Relaxed structures: CaCl2

In CaCl2, every Ca atom was replaced by Zn, Sr or Cd. Each began in the structure of CaCl2, and the atoms and the lattice relaxed within its symmetry.

ZnCl2 (Pnnm), unstable to distortion according to a learned potential, relaxed in PBEsol (VASP):
{"group": "Pnnm", "cell": {"a": 5.694, "b": 6.067, "c": 3.525}, "sites": [["Cl", "4g", 0.2269, 0.8409, 0.5], ["Zn", "2a", 0, 0, 0]]}

ZnCl2 (Pnnm), unstable to distortion according to a learned potential, relaxed in LDA (GPAW):
{"group": "Pnnm", "cell": {"a": 5.544, "b": 5.928, "c": 3.492}, "sites": [["Cl", "4g", 0.2329, 0.8416, 0.5], ["Zn", "2a", 0, 0, 0]]}

SrCl2 (Pnnm), relaxed in PBEsol (VASP):
{"group": "Pnnm", "cell": {"a": 6.629, "b": 6.645, "c": 4.442}, "sites": [["Cl", "4g", 0.2097, 0.8209, 0.5], ["Sr", "2a", 0, 0, 0]]}

CdCl2 (Pnnm), relaxed in LDA (GPAW):
{"group": "Pnnm", "cell": {"a": 5.819, "b": 6.201, "c": 3.818}, "sites": [["Cd", "2a", 0, 0, 0], ["Cl", "4g", 0.2444, 0.8471, 0.5]]}

SrCl2 (Pnnm), held on the lattice of CaCl2, relaxed in PBEsol (VASP):
{"group": "Pnnm", "cell": {"a": 6.186, "b": 6.42, "c": 4.127}, "sites": [["Cl", "4g", 0.2302, 0.3728, 0], ["Sr", "2a", 0, 0, 0]]}

SrCl2 (Pnnm), held on the lattice of CaCl2, relaxed in LDA (GPAW):
{"group": "Pnnm", "cell": {"a": 6.024, "b": 6.307, "c": 4.053}, "sites": [["Cl", "4g", 0.2257, 0.3759, 0], ["Sr", "2a", 0, 0, 0]]}
